Relaxed structures: RuCoNi

In RuCoNi, every Ru atom was replaced by Fe or Pt. Each began in the structure of RuCoNi, and the atoms and the lattice relaxed within its symmetry.

RuCoNi (P3m1), spin-polarized, relaxed in PBEsol (Quantum ESPRESSO):
{"group": "P3m1", "cell": {"a": 2.587, "c": 12.035}, "sites": [["Co", "1a", 0, 0, 0.5923], ["Co", "1a", 0, 0, 0.9129], ["Ni", "1c", "2/3", "1/3", 0.0729], ["Ni", "1c", "2/3", "1/3", 0.7531], ["Ru", "1a", 0, 0, 0.2465], ["Ru", "1c", "2/3", "1/3", 0.4223]]}

RuCoNi (P3m1), spin-polarized, relaxed in LDA (our DFT code):
{"group": "P3m1", "cell": {"a": 2.568, "c": 11.87}, "sites": [["Co", "1a", 0, 0, 0.5927], ["Co", "1a", 0, 0, 0.9124], ["Ni", "1c", "2/3", "1/3", 0.072], ["Ni", "1c", "2/3", "1/3", 0.7534], ["Ru", "1a", 0, 0, 0.2459], ["Ru", "1c", "2/3", "1/3", 0.4236]]}

RuCoNi (P3m1), spin-polarized, relaxed in r2SCAN (our DFT code):
{"group": "P3m1", "cell": {"a": 2.598, "c": 12.173}, "sites": [["Co", "1a", 0, 0, 0.5924], ["Co", "1a", 0, 0, 0.9136], ["Ni", "1c", "2/3", "1/3", 0.0732], ["Ni", "1c", "2/3", "1/3", 0.7531], ["Ru", "1a", 0, 0, 0.2463], ["Ru", "1c", "2/3", "1/3", 0.4214]]}

PtCoNi (P3m1), spin-polarized, relaxed in PBEsol (Quantum ESPRESSO):
{"group": "P3m1", "cell": {"a": 2.618, "c": 12.451}, "sites": [["Co", "1a", 0, 0, 0.6036], ["Co", "1a", 0, 0, 0.91], ["Ni", "1c", "2/3", "1/3", 0.0612], ["Ni", "1c", "2/3", "1/3", 0.7567], ["Pt", "1a", 0, 0, 0.2345], ["Pt", "1c", "2/3", "1/3", 0.434]]}

PtCoNi (P3m1), spin-polarized, relaxed in LDA (our DFT code):
{"group": "P3m1", "cell": {"a": 2.6, "c": 12.318}, "sites": [["Co", "1a", 0, 0, 0.6049], ["Co", "1a", 0, 0, 0.9096], ["Ni", "1c", "2/3", "1/3", 0.06], ["Ni", "1c", "2/3", "1/3", 0.7571], ["Pt", "1a", 0, 0, 0.2336], ["Pt", "1c", "2/3", "1/3", 0.4347]]}

PtCoNi (P3m1), spin-polarized, relaxed in HSE06 (our DFT code):
{"group": "P3m1", "cell": {"a": 2.645, "c": 13.109}, "sites": [["Co", "1a", 0, 0, 0.5993], ["Co", "1a", 0, 0, 0.9115], ["Ni", "1c", "2/3", "1/3", 0.0674], ["Ni", "1c", "2/3", "1/3", 0.7506], ["Pt", "1a", 0, 0, 0.2374], ["Pt", "1c", "2/3", "1/3", 0.4338]]}

FeCoNi (P3m1), held on the lattice of RuCoNi, spin-polarized, relaxed in PBEsol (Quantum ESPRESSO):
{"group": "P3m1", "cell": {"a": 2.587, "c": 12.035}, "sites": [["Co", "1a", 0, 0, 0.5889], ["Co", "1a", 0, 0, 0.9151], ["Fe", "1a", 0, 0, 0.2447], ["Fe", "1c", "2/3", "1/3", 0.4204], ["Ni", "1c", "2/3", "1/3", 0.0785], ["Ni", "1c", "2/3", "1/3", 0.7523]]}

FeCoNi (P3m1), held on the lattice of RuCoNi, spin-polarized, relaxed in LDA (our DFT code):
{"group": "P3m1", "cell": {"a": 2.568, "c": 11.871}, "sites": [["Co", "1a", 0, 0, 0.5867], ["Co", "1a", 0, 0, 0.9151], ["Fe", "1a", 0, 0, 0.246], ["Fe", "1c", "2/3", "1/3", 0.4214], ["Ni", "1c", "2/3", "1/3", 0.0793], ["Ni", "1c", "2/3", "1/3", 0.7515]]}

FeCoNi (P3m1), held on the lattice of RuCoNi, spin-polarized, relaxed in r2SCAN (our DFT code):
{"group": "P3m1", "cell": {"a": 2.598, "c": 12.173}, "sites": [["Co", "1a", 0, 0, 0.5907], ["Co", "1a", 0, 0, 0.9152], ["Fe", "1a", 0, 0, 0.2434], ["Fe", "1c", "2/3", "1/3", 0.4199], ["Ni", "1c", "2/3", "1/3", 0.0765], ["Ni", "1c", "2/3", "1/3", 0.7543]]}
